Relaxed structures: ZrSSe

One point defect at a time was put into ZrSSe: S vacancy; S-on-Se antisite; Zr vacancy (next to 2 S and 4 Se). The perfect cell has 24 atoms. Its lattice was held, and the atoms relaxed.

A neutral S vacancy in ZrSSe (P2/m), 24-atom cell, spin-polarized, relaxed in r2SCAN+D3(BJ):
23
Lattice="-5.9792 0 6.3874 6.109 0 6.5081 -6.0441 7.4564 -0.0604" pbc="T T T"
Zr 0.2 0 0.306
Se -1.591 1.776 1.05
S -4.545 3.867 1.997
S 1.529 0 2.286
Zr -0.039 1.811 3.318
Zr -6.084 5.645 3.257
S -1.403 3.773 4.263
S -1.464 0 4.385
Se -4.452 1.802 5.243
Se -4.403 5.596 5.319
Se 1.641 1.86 5.38
Zr -6.035 3.656 6.298
Zr 0.009 3.8 6.358
Zr 0.029 0 6.486
Se -7.574 5.544 7.519
Se -1.526 5.68 7.497
Se -1.53 1.913 7.579
S -4.48 3.589 8.445
S 1.37 0 8.697
Zr -5.78 5.314 9.422
Zr 0.264 2.143 9.482
S -1.339 3.683 10.711
Se -4.387 5.655 11.69

A neutral S vacancy in ZrSSe (P2/m), 24-atom cell, spin-polarized, relaxed in rVV10:
23
Lattice="-5.9692 0 6.4361 6.1155 0 6.5734 -6.0424 7.5235 -0.0687" pbc="T T T"
Zr 0.19 0 0.315
Se -1.629 1.797 1.061
S -4.526 3.898 2.007
S 1.548 0 2.305
Zr -6.084 5.694 3.287
Zr -0.041 1.83 3.356
S -1.418 3.808 4.297
S -1.476 0 4.427
Se -4.415 1.813 5.284
Se -4.359 5.645 5.35
Se 1.684 1.879 5.418
Zr -6.027 3.684 6.343
Zr 0.016 3.839 6.412
Zr 0.043 0 6.541
Se -7.592 5.6 7.583
Se -1.556 5.726 7.566
Se -1.55 1.924 7.652
S -4.453 3.625 8.511
S 1.415 0 8.766
Zr -5.762 5.371 9.494
Zr 0.28 2.152 9.563
S -1.345 3.715 10.802
Se -4.342 5.71 11.789

A neutral S-on-Se antisite in ZrSSe (P2/m), 24-atom cell, relaxed in r2SCAN+D3(BJ):
24
Lattice="-5.9792 0 6.3874 6.109 0 6.5081 -6.0441 7.4564 -0.0604" pbc="T T T"
Zr 0.003 0 0.003
Se -1.586 1.864 1.096
S 1.433 0.004 2.138
S -4.611 3.724 2.066
Zr 0.051 1.864 3.243
Zr -6.008 5.592 3.162
S -1.36 3.736 4.31
S -7.404 7.449 4.25
Se -4.382 1.864 5.303
Se -4.38 5.598 5.299
S 1.492 1.864 5.362
Zr 0.086 0.018 6.438
Zr -5.976 3.729 6.39
Zr 0.086 3.71 6.438
Se -1.526 1.864 7.539
Se -7.561 5.603 7.468
Se -1.516 5.581 7.528
S -4.546 3.724 8.525
S 1.498 0.004 8.574
Zr -5.943 5.592 9.61
Zr 0.1 1.864 9.672
S -1.292 0.002 10.767
S -1.292 3.727 10.767
Se -4.315 5.587 11.747

A neutral S-on-Se antisite in ZrSSe (P2/m), 24-atom cell, relaxed in rVV10:
24
Lattice="-5.9692 0 6.4361 6.1155 0 6.5734 -6.0424 7.5235 -0.0687" pbc="T T T"
Zr 0.001 0 0.002
Se -1.619 1.881 1.11
S -4.589 3.758 2.076
S 1.454 0.004 2.154
Zr -6.004 5.644 3.183
Zr 0.061 1.881 3.272
S -7.413 7.516 4.282
S -1.37 3.769 4.351
Se -4.342 1.881 5.34
Se -4.338 5.647 5.336
S 1.522 1.881 5.408
Zr -5.968 3.761 6.438
Zr 0.101 0.018 6.495
Zr 0.101 3.744 6.495
Se -7.581 5.655 7.528
Se -1.547 1.881 7.606
Se -1.539 5.63 7.597
S 1.526 0.004 8.649
S -4.515 3.758 8.59
Zr -5.931 5.641 9.687
Zr 0.109 1.881 9.757
S -1.297 0.001 10.864
S -1.297 3.761 10.864
Se -4.265 5.638 11.841

A neutral Zr vacancy (next to 2 S and 4 Se) in ZrSSe (P2/m), 24-atom cell, relaxed in r2SCAN+D3(BJ):
{"group": "C2/m", "cell": {"a": 12.089, "b": 14.913, "c": 8.749, "beta": 132.54}, "sites": [["S", "4i", 0.1794, 0.5, 0.6371], ["S", "4i", 0.2224, 0, 0.6533], ["S", "8j", 0.2168, 0.2364, 0.6632], ["Se", "8j", 0.0311, 0.1093, 0.8942], ["Se", "8j", 0.0627, 0.3776, 0.8399], ["Zr", "2b", 0, 0.5, 0], ["Zr", "4g", 0, 0.2662, 0], ["Zr", "8j", 0.2318, 0.3776, 0.5108]]}

A neutral Zr vacancy (next to 2 S and 4 Se) in ZrSSe (P2/m), 24-atom cell, relaxed in rVV10:
{"group": "C2/m", "cell": {"a": 12.085, "b": 15.047, "c": 8.778, "beta": 132.19}, "sites": [["S", "4i", 0.179, 0.5, 0.6368], ["S", "4i", 0.2206, 0, 0.6551], ["S", "8j", 0.2149, 0.2371, 0.6635], ["Se", "8j", 0.0335, 0.1092, 0.893], ["Se", "8j", 0.0649, 0.3773, 0.8395], ["Zr", "2b", 0, 0.5, 0], ["Zr", "4g", 0, 0.2661, 0], ["Zr", "8j", 0.2327, 0.3774, 0.5103]]}
